Relaxed structures: C3H9ClSn

Hydrostatic pressure was applied to C3H9ClSn. The atoms and the lattice relaxed at each pressure.

C3H9ClSn (P21/m), at 1 GPa, relaxed in HSE06+D3 (VASP):
{"group": "P2_1/m", "cell": {"a": 6.038, "b": 7.633, "c": 6.644, "beta": 90.45}, "sites": [["C", "2e", 0.241, 0.75, 0.3591], ["C", "4f", 0.236, 0.5128, 0.8237], ["Cl", "2e", 0.2895, 0.25, 0.3255], ["H", "2e", 0.0626, 0.75, 0.3359], ["H", "4f", 0.0572, 0.5023, 0.8368], ["H", "4f", 0.2972, 0.0968, 0.7357], ["H", "4f", 0.3103, 0.5107, 0.9732], ["H", "4f", 0.311, 0.6328, 0.2918], ["Sn", "2e", 0.309, 0.75, 0.6726]]}

C3H9ClSn (P21/m), at 1 GPa, relaxed in rVV10 (our DFT code):
{"group": "P2_1/m", "cell": {"a": 5.935, "b": 7.565, "c": 6.593, "beta": 90.12}, "sites": [["C", "2e", 0.2428, 0.75, 0.3485], ["C", "4f", 0.2384, 0.5052, 0.8265], ["Cl", "2e", 0.2726, 0.25, 0.3306], ["H", "2e", 0.0604, 0.75, 0.3258], ["H", "4f", 0.0556, 0.0062, 0.8409], ["H", "4f", 0.3026, 0.1039, 0.7345], ["H", "4f", 0.3157, 0.6306, 0.2822], ["H", "4f", 0.3161, 0.5043, 0.9769], ["Sn", "2e", 0.3072, 0.75, 0.6709]]}

C3H9ClSn (P21/m), at 1 GPa, relaxed in r2SCAN+D3(BJ) (our DFT code):
{"group": "P2_1/m", "cell": {"a": 5.914, "b": 7.572, "c": 6.597, "beta": 90.13}, "sites": [["C", "2e", 0.2422, 0.75, 0.3546], ["C", "4f", 0.2376, 0.5093, 0.8248], ["Cl", "2e", 0.2781, 0.25, 0.3283], ["H", "2e", 0.0603, 0.75, 0.3319], ["H", "4f", 0.0554, 0.0028, 0.838], ["H", "4f", 0.3021, 0.1, 0.7353], ["H", "4f", 0.313, 0.5078, 0.975], ["H", "4f", 0.3141, 0.6318, 0.2873], ["Sn", "2e", 0.3087, 0.75, 0.6718]]}

C3H9ClSn (P21/m), at 2 GPa, relaxed in HSE06+D3 (VASP):
{"group": "P2_1/m", "cell": {"a": 5.905, "b": 7.516, "c": 6.481, "beta": 90.39}, "sites": [["C", "2e", 0.248, 0.75, 0.3478], ["C", "4f", 0.235, 0.5084, 0.8219], ["Cl", "2e", 0.2805, 0.25, 0.3231], ["H", "2e", 0.0666, 0.75, 0.3199], ["H", "4f", 0.0528, 0.5, 0.8403], ["H", "4f", 0.292, 0.1016, 0.7269], ["H", "4f", 0.316, 0.5025, 0.9726], ["H", "4f", 0.3216, 0.6312, 0.2807], ["Sn", "2e", 0.3083, 0.75, 0.6698]]}

C3H9ClSn (P21/m), at 2 GPa, relaxed in rVV10 (our DFT code):
{"group": "P2_1/m", "cell": {"a": 5.853, "b": 7.469, "c": 6.431, "beta": 90.12}, "sites": [["C", "2e", 0.2489, 0.75, 0.3384], ["C", "4f", 0.237, 0.5008, 0.8244], ["Cl", "2e", 0.2665, 0.25, 0.3263], ["H", "2e", 0.0647, 0.75, 0.3119], ["H", "4f", 0.0522, 0.008, 0.8435], ["H", "4f", 0.2959, 0.1079, 0.7244], ["H", "4f", 0.3205, 0.0055, 0.9762], ["H", "4f", 0.3242, 0.6292, 0.2719], ["Sn", "2e", 0.3064, 0.75, 0.6693]]}

C3H9ClSn (P21/m), at 2 GPa, relaxed in r2SCAN+D3(BJ) (our DFT code):
{"group": "P2_1/m", "cell": {"a": 5.819, "b": 7.457, "c": 6.433, "beta": 90.03}, "sites": [["C", "2e", 0.248, 0.25, 0.6555], ["C", "4f", 0.2368, 0.0045, 0.1768], ["Cl", "2e", 0.2707, 0.75, 0.6743], ["H", "2e", 0.0639, 0.25, 0.6808], ["H", "4f", 0.0519, 0.5053, 0.1593], ["H", "4f", 0.2969, 0.6049, 0.2737], ["H", "4f", 0.3172, 0.5018, 0.025], ["H", "4f", 0.3222, 0.1301, 0.7235], ["Sn", "2e", 0.3087, 0.25, 0.33]]}
